Relaxed structures: BaSmFe2O5

In BaSmFe2O5, every Sm atom was replaced by Y, La or Lu. Each began in the structure of BaSmFe2O5, and the atoms and the lattice relaxed within its symmetry.

BaSmFe2O5 (P4/mmm), spin-polarized, unstable to distortion according to a learned potential, relaxed in r2SCAN (VASP):
{"group": "P4/mmm", "cell": {"a": 3.953, "c": 7.551}, "sites": [["Ba", "1a", 0, 0, 0], ["Fe", "2h", 0.5, 0.5, 0.2635], ["O", "1c", 0.5, 0.5, 0], ["O", "4i", 0, 0.5, 0.3012], ["Sm", "1b", 0, 0, 0.5]]}

BaYFe2O5 (P4/mmm), spin-polarized, unstable to distortion according to a learned potential, relaxed in PBEsol (VASP):
{"group": "P4/mmm", "cell": {"a": 3.849, "c": 7.265}, "sites": [["Ba", "1a", 0, 0, 0], ["Fe", "2h", 0.5, 0.5, 0.2767], ["O", "1c", 0.5, 0.5, 0], ["O", "4i", 0, 0.5, 0.305], ["Y", "1b", 0, 0, 0.5]]}

BaLaFe2O5 (P4/mmm), spin-polarized, unstable to distortion according to a learned potential, relaxed in r2SCAN (VASP) (doubtful):
{"group": "P4/mmm", "cell": {"a": 3.992, "c": 7.64}, "sites": [["Ba", "1a", 0, 0, 0], ["Fe", "2h", 0.5, 0.5, 0.2592], ["La", "1b", 0, 0, 0.5], ["O", "1c", 0.5, 0.5, 0], ["O", "4i", 0, 0.5, 0.2967]]}

BaLuFe2O5 (P4/mmm), spin-polarized, unstable to distortion according to a learned potential, relaxed in r2SCAN (VASP) (doubtful):
{"group": "P4/mmm", "cell": {"a": 3.911, "c": 7.395}, "sites": [["Ba", "1a", 0, 0, 0], ["Fe", "2h", 0.5, 0.5, 0.2744], ["Lu", "1b", 0, 0, 0.5], ["O", "1c", 0.5, 0.5, 0], ["O", "4i", 0, 0.5, 0.3144]]}
